Orthorhombic Dy2EuGe4 from first principles

The starting structure is that of Dy3Ge4 (Cmcm), with the Dy on one of its sites replaced by Eu.

VASP relaxed the atoms and the lattice in PBE+U, with PBE PAW potentials (Ge_d, Eu, Dy_3), a 520 eV cutoff, Gaussian smearing of 0.1 eV, U = 6 eV on Eu f and 7×7×2 k-points along the computed cell's own vectors. The spins are collinear and spin–orbit coupling is left out, so no moment has an orbital part. An atom's moment is the part within a sphere round it, so the atoms' moments needn't add up to the cell's. In a test, a search of spin orders like the one below ended with antiparallel spins for three in four known antiferromagnets, and with parallel ones for seven in eight ferromagnets.

Computing times, on virtual CPUs of a shared server
Method | k-points | Work | Runs | Total CPU time
PBE+U (VASP) | 7×7×2 | 1 cell of 14 atoms, relaxed | 7 | 100 h
A total includes any relaxation, mostly from another method's geometry, and further runs for band edges, spin states, other properties or references, whose cells and meshes can differ.

The 4f electrons of Dy are frozen in the core, as in Dy³⁺, so no computed moment includes theirs. By Hund's rules the free ion has 10 μB, from spin and orbit together, and a crystal's field can lower that. The PBE+U formation energy is against the pure elements, each relaxed by the same method, and has no fitted corrections. In a test on known compounds, such values lay typically 0.05 eV per atom from measured enthalpies, and over 0.18 in one case of ten. It doesn't show whether the crystal is stable against other compounds.

Property | Method and value
Net spin moment of the 14-atom cell, without the 4f electrons of Dy | PBE+U gives 14.41 μB
Formation energy | PBE+U gives −0.653 eV/atom
Volume | PBE+U gives 23.39 Å³ per atom

In PBE+U the state given has parallel spins, and no gap or one of under 0.1 eV. Its spins started with sizes of 7 μB on Eu. The crystal was first relaxed from a start with parallel spins, and two other patterns of signs were then tried at that geometry. The first state is the one given. The nearest other had antiparallel spins that cancel, and lay within 1 meV per atom of Eu of it, above or below. So small a difference leaves the true order open. The relaxation kept the symmetry of the atoms and their starting spins. Any distortions of under 0.02 Å were then averaged out.

The crystal is orthorhombic, Cmcm (No. 63), with a = 4.170 Å, b = 10.936 Å, c = 14.363 Å. These and the sites are of the conventional cell, and the computed one has 14 atoms.

Element | Site | Position | Spin moment in PBE+U, without the 4f electrons of Dy (μB)
Ge | 4c | 0, 0.2631, 1/4 | 0.00
Ge | 8f | 0, 0.1210, 0.1035 | −0.01
Ge | 4b | 0, 1/2, 0 | 0.00
Eu | 4c | 0, 0.5369, 1/4 | 6.71
Dy | 8f | 0, 0.1734, 0.5973 | 0.02